Relaxed structures: InAl5

Films of InAl5 with (110) faces were cut to different thicknesses. Each has the bulk's composition, and bare surfaces. Indices refer to the conventional cell of the ordered crystal (P4/mmm). On the cubic axes of the simpler crystal in which Al and In aren't told apart, (110) is of the type {100}. The in-plane lattice was held at the bulk's, and all atoms relaxed.

InAl5 (P4/mmm), relaxed in PBEsol (our DFT code):
{"group": "P4/mmm", "cell": {"a": 2.95, "c": 12.252}, "sites": [["Al", "1d", 0.5, 0.5, 0.5], ["Al", "2g", 0, 0, 0.342], ["Al", "2h", 0.5, 0.5, 0.1882], ["In", "1a", 0, 0, 0]]}

InAl5 (P4/mmm), relaxed in GAM (VASP):
{"group": "P4/mmm", "cell": {"a": 2.91, "c": 11.996}, "sites": [["Al", "1d", 0.5, 0.5, 0.5], ["Al", "2g", 0, 0, 0.3428], ["Al", "2h", 0.5, 0.5, 0.1883], ["In", "1a", 0, 0, 0]]}

InAl5 (P4/mmm), relaxed in r2SCAN+rVV10 (our DFT code):
{"group": "P4/mmm", "cell": {"a": 2.933, "c": 12.196}, "sites": [["Al", "1d", 0.5, 0.5, 0.5], ["Al", "2g", 0, 0, 0.3423], ["Al", "2h", 0.5, 0.5, 0.189], ["In", "1a", 0, 0, 0]]}

The (110) surface of InAl5 (P4/mmm), 4.2 Å film, relaxed in r2SCAN (our DFT code):
12
Lattice="12.2276 0 0 0 4.1557 0 0 0 15.0858" pbc="T T F"
In 0 2.078 6.166
Al 2.192 0 6.547
Al 6.114 0 6.518
Al 10.036 0 6.547
Al 4.179 2.078 6.521
Al 8.049 2.078 6.521
Al 2.192 2.078 8.538
Al 10.036 2.078 8.538
Al 4.179 0 8.564
Al 8.049 0 8.564
Al 6.114 2.078 8.568
In 0 0 8.92

The (110) surface of InAl5 (P4/mmm), 4.2 Å film, relaxed in PBEsol (our DFT code):
12
Lattice="12.2525 0 0 0 4.1713 0 0 0 15.0858" pbc="T T F"
In 0 2.086 6.192
Al 2.182 0 6.54
Al 6.126 0 6.51
Al 10.07 0 6.54
Al 4.177 2.086 6.511
Al 8.075 2.086 6.511
Al 2.182 2.086 8.546
Al 10.07 2.086 8.546
Al 4.177 0 8.575
Al 8.075 0 8.575
Al 6.126 2.086 8.576
In 0 0 8.894

The (110) surface of InAl5 (P4/mmm), 4.2 Å film, relaxed in GAM (VASP):
12
Lattice="11.9969 0 0 0 4.1152 0 0 0 15.0858" pbc="T T F"
In 0 2.058 6.236
Al 5.998 0 6.484
Al 4.191 2.058 6.472
Al 7.806 2.058 6.472
Al 2.309 0 6.573
Al 9.688 0 6.573
Al 2.309 2.058 8.513
Al 9.688 2.058 8.513
Al 4.191 0 8.613
Al 7.806 0 8.613
Al 5.998 2.058 8.602
In 0 0 8.85

The (110) surface of InAl5 (P4/mmm), 4.2 Å film, relaxed in r2SCAN+rVV10 (our DFT code):
12
Lattice="12.1957 0 0 0 4.1481 0 0 0 15.0858" pbc="T T F"
In 0 2.074 6.18
Al 2.187 0 6.543
Al 6.098 0 6.517
Al 10.009 0 6.543
Al 4.166 2.074 6.518
Al 8.03 2.074 6.518
Al 2.187 2.074 8.543
Al 10.009 2.074 8.543
Al 4.166 0 8.568
Al 8.03 0 8.568
Al 6.098 2.074 8.569
In 0 0 8.906

The (110) surface of InAl5 (P4/mmm), 6.3 Å film, relaxed in r2SCAN (our DFT code):
18
Lattice="12.2276 0 0 0 4.1557 0 0 0 17.1717" pbc="T T F"
In 0 2.078 6.043
Al 6.114 0 6.546
Al 4.183 2.078 6.544
Al 8.045 2.078 6.544
Al 2.263 0 6.586
Al 9.964 0 6.586
In 0 0 8.586
Al 4.187 0 8.586
Al 8.04 0 8.586
Al 2.224 2.078 8.586
Al 6.114 2.078 8.586
Al 10.004 2.078 8.586
Al 2.263 0 10.585
Al 6.114 0 10.625
Al 9.964 0 10.585
Al 4.183 2.078 10.627
Al 8.045 2.078 10.627
In 0 2.078 11.129

The (110) surface of InAl5 (P4/mmm), 6.3 Å film, relaxed in PBEsol (our DFT code):
18
Lattice="12.2525 0 0 0 4.1713 0 0 0 17.1717" pbc="T T F"
In 0 2.086 6.084
Al 6.126 0 6.545
Al 4.18 2.086 6.538
Al 8.073 2.086 6.538
Al 2.252 0 6.564
Al 10 0 6.564
In 0 0 8.586
Al 4.178 0 8.586
Al 8.075 0 8.586
Al 2.199 2.086 8.586
Al 6.126 2.086 8.586
Al 10.053 2.086 8.586
Al 2.252 0 10.608
Al 6.126 0 10.626
Al 10 0 10.608
Al 4.18 2.086 10.633
Al 8.073 2.086 10.633
In 0 2.086 11.088

The (110) surface of InAl5 (P4/mmm), 6.3 Å film, relaxed in GAM (VASP):
18
Lattice="11.9969 0 0 0 4.1152 0 0 0 17.1717" pbc="T T F"
In 0 2.058 6.099
Al 5.998 0 6.525
Al 4.146 2.058 6.544
Al 7.851 2.058 6.544
Al 2.292 0 6.607
Al 9.705 0 6.607
In 0 0 8.586
Al 4.152 0 8.586
Al 7.845 0 8.586
Al 2.201 2.058 8.586
Al 5.998 2.058 8.586
Al 9.796 2.058 8.586
Al 2.292 0 10.564
Al 5.998 0 10.646
Al 9.705 0 10.564
Al 4.146 2.058 10.628
Al 7.851 2.058 10.628
In 0 2.058 11.072

The (110) surface of InAl5 (P4/mmm), 6.3 Å film, relaxed in r2SCAN+rVV10 (our DFT code):
18
Lattice="12.1957 0 0 0 4.1481 0 0 0 17.1717" pbc="T T F"
In 0 2.074 6.057
Al 6.098 0 6.546
Al 4.169 2.074 6.542
Al 8.026 2.074 6.542
Al 2.252 0 6.578
Al 9.944 0 6.578
In 0 0 8.586
Al 4.171 0 8.586
Al 8.025 0 8.586
Al 2.211 2.074 8.586
Al 6.098 2.074 8.586
Al 9.985 2.074 8.586
Al 2.252 0 10.593
Al 6.098 0 10.626
Al 9.944 0 10.593
Al 4.169 2.074 10.63
Al 8.026 2.074 10.63
In 0 2.074 11.115

The (110) surface of InAl5 (P4/mmm), 8.3 Å film, relaxed in r2SCAN (our DFT code):
24
Lattice="12.2276 0 0 0 4.1557 0 0 0 19.2575" pbc="T T F"
In 0 2.078 5.923
Al 2.303 0 6.529
Al 9.925 0 6.529
Al 6.114 0 6.595
Al 4.188 2.078 6.569
Al 8.04 2.078 6.569
In 0 0 8.447
Al 4.141 0 8.632
Al 8.086 0 8.632
Al 2.212 2.078 8.582
Al 6.114 2.078 8.63
Al 10.015 2.078 8.582
Al 6.114 0 10.627
Al 4.141 2.078 10.626
Al 8.086 2.078 10.626
Al 2.212 0 10.675
Al 10.015 0 10.675
In 0 2.078 10.81
Al 4.188 0 12.688
Al 8.04 0 12.688
Al 2.303 2.078 12.728
Al 6.114 2.078 12.663
Al 9.925 2.078 12.728
In 0 0 13.335

The (110) surface of InAl5 (P4/mmm), 8.3 Å film, relaxed in PBEsol (our DFT code):
24
Lattice="12.2525 0 0 0 4.1713 0 0 0 19.2575" pbc="T T F"
In 0 2.086 5.978
Al 2.299 0 6.517
Al 9.954 0 6.517
Al 4.203 2.086 6.549
Al 8.049 2.086 6.549
Al 6.126 0 6.581
In 0 0 8.46
Al 4.148 0 8.624
Al 8.104 0 8.624
Al 2.208 2.086 8.574
Al 6.126 2.086 8.622
Al 10.045 2.086 8.574
Al 6.126 0 10.635
Al 4.148 2.086 10.633
Al 8.104 2.086 10.633
Al 2.208 0 10.683
Al 10.045 0 10.683
In 0 2.086 10.798
Al 4.203 0 12.709
Al 8.049 0 12.709
Al 2.299 2.086 12.741
Al 6.126 2.086 12.677
Al 9.954 2.086 12.741
In 0 0 13.28

The (110) surface of InAl5 (P4/mmm), 8.3 Å film, relaxed in GAM (VASP):
24
Lattice="11.9969 0 0 0 4.1152 0 0 0 19.2575" pbc="T T F"
In 0 2.058 6.005
Al 2.335 0 6.562
Al 5.998 0 6.625
Al 9.662 0 6.562
Al 4.161 2.058 6.598
Al 7.836 2.058 6.598
In 0 0 8.457
Al 2.177 2.058 8.574
Al 5.998 2.058 8.644
Al 9.82 2.058 8.574
Al 4.075 0 8.651
Al 7.921 0 8.651
Al 5.998 0 10.613
Al 4.075 2.058 10.607
Al 7.921 2.058 10.607
Al 2.177 0 10.683
Al 9.82 0 10.683
In 0 2.058 10.8
Al 5.998 2.058 12.632
Al 4.161 0 12.66
Al 7.836 0 12.66
Al 2.335 2.058 12.696
Al 9.662 2.058 12.696
In 0 0 13.253

The (110) surface of InAl5 (P4/mmm), 8.3 Å film, relaxed in r2SCAN+rVV10 (our DFT code):
24
Lattice="12.1957 0 0 0 4.1481 0 0 0 19.2575" pbc="T T F"
In 0 2.074 5.947
Al 2.287 0 6.526
Al 9.909 0 6.526
Al 6.098 0 6.598
Al 4.172 2.074 6.568
Al 8.024 2.074 6.568
In 0 0 8.454
Al 4.126 0 8.631
Al 8.069 0 8.631
Al 2.202 2.074 8.582
Al 6.098 2.074 8.631
Al 9.994 2.074 8.582
Al 6.098 0 10.626
Al 4.126 2.074 10.626
Al 8.069 2.074 10.626
Al 2.202 0 10.675
Al 9.994 0 10.675
In 0 2.074 10.803
Al 4.172 0 12.689
Al 8.024 0 12.689
Al 2.287 2.074 12.731
Al 6.098 2.074 12.66
Al 9.909 2.074 12.731
In 0 0 13.311

The (110) surface of InAl5 (P4/mmm), 10.4 Å film, relaxed in r2SCAN (our DFT code):
30
Lattice="12.2276 0 0 0 4.1557 0 0 0 21.3433" pbc="T T F"
In 0 2.078 5.82
Al 2.328 0 6.52
Al 9.9 0 6.52
Al 6.114 0 6.622
Al 4.21 2.078 6.594
Al 8.017 2.078 6.594
In 0 0 8.314
Al 4.16 0 8.644
Al 8.068 0 8.644
Al 2.227 2.078 8.566
Al 10.001 2.078 8.566
Al 6.114 2.078 8.659
Al 2.226 0 10.672
Al 6.114 0 10.672
Al 10.001 0 10.672
In 0 2.078 10.672
Al 4.129 2.078 10.672
Al 8.098 2.078 10.672
Al 4.16 0 12.7
Al 8.068 0 12.7
Al 6.114 2.078 12.684
Al 2.227 2.078 12.777
Al 10.001 2.078 12.777
In 0 0 13.029
Al 6.114 0 14.722
Al 4.21 2.078 14.749
Al 8.017 2.078 14.749
Al 2.328 0 14.823
Al 9.9 0 14.823
In 0 2.078 15.523

The (110) surface of InAl5 (P4/mmm), 10.4 Å film, relaxed in PBEsol (our DFT code):
30
Lattice="12.2525 0 0 0 4.1713 0 0 0 21.3433" pbc="T T F"
In 0 2.086 5.897
Al 2.313 0 6.491
Al 9.94 0 6.491
Al 6.126 0 6.584
Al 4.225 2.086 6.568
Al 8.028 2.086 6.568
In 0 0 8.342
Al 4.162 0 8.632
Al 8.09 0 8.632
Al 2.218 2.086 8.55
Al 10.034 2.086 8.55
Al 6.126 2.086 8.651
Al 2.214 0 10.672
Al 6.126 0 10.672
Al 10.038 0 10.672
In 0 2.086 10.672
Al 4.128 2.086 10.672
Al 8.124 2.086 10.672
Al 4.162 0 12.711
Al 8.09 0 12.711
Al 6.126 2.086 12.693
Al 2.218 2.086 12.793
Al 10.034 2.086 12.793
In 0 0 13.001
Al 6.126 0 14.76
Al 4.225 2.086 14.775
Al 8.028 2.086 14.775
Al 2.313 0 14.852
Al 9.94 0 14.852
In 0 2.086 15.446

The (110) surface of InAl5 (P4/mmm), 10.4 Å film, relaxed in GAM (VASP):
30
Lattice="11.9969 0 0 0 4.1152 0 0 0 21.3433" pbc="T T F"
In 0 2.058 5.939
Al 2.355 0 6.552
Al 9.642 0 6.552
Al 4.189 2.058 6.638
Al 7.808 2.058 6.638
Al 5.998 0 6.678
In 0 0 8.37
Al 2.184 2.058 8.556
Al 9.813 2.058 8.556
Al 4.082 0 8.687
Al 7.914 0 8.687
Al 5.998 2.058 8.721
Al 2.154 0 10.672
Al 5.998 0 10.672
Al 9.843 0 10.672
In 0 2.058 10.672
Al 4.024 2.058 10.672
Al 7.973 2.058 10.672
Al 5.998 2.058 12.622
Al 4.082 0 12.656
Al 7.914 0 12.656
Al 2.184 2.058 12.788
Al 9.813 2.058 12.788
In 0 0 12.973
Al 5.998 0 14.665
Al 4.189 2.058 14.705
Al 7.808 2.058 14.705
Al 2.355 0 14.791
Al 9.642 0 14.791
In 0 2.058 15.405

The (110) surface of InAl5 (P4/mmm), 10.4 Å film, relaxed in r2SCAN+rVV10 (our DFT code):
30
Lattice="12.1957 0 0 0 4.1481 0 0 0 21.3433" pbc="T T F"
In 0 2.074 5.866
Al 2.309 0 6.522
Al 9.887 0 6.522
Al 6.098 0 6.62
Al 4.196 2.074 6.594
Al 8 2.074 6.594
In 0 0 8.341
Al 4.147 0 8.645
Al 8.048 0 8.645
Al 2.218 2.074 8.57
Al 9.978 2.074 8.57
Al 6.098 2.074 8.659
Al 2.218 0 10.672
Al 6.098 0 10.672
Al 9.978 0 10.672
In 0 2.074 10.672
Al 4.118 2.074 10.672
Al 8.077 2.074 10.672
Al 4.147 0 12.699
Al 8.048 0 12.699
Al 6.098 2.074 12.684
Al 2.218 2.074 12.773
Al 9.978 2.074 12.773
In 0 0 13.003
Al 6.098 0 14.723
Al 4.196 2.074 14.749
Al 8 2.074 14.749
Al 2.309 0 14.821
Al 9.887 0 14.821
In 0 2.074 15.477
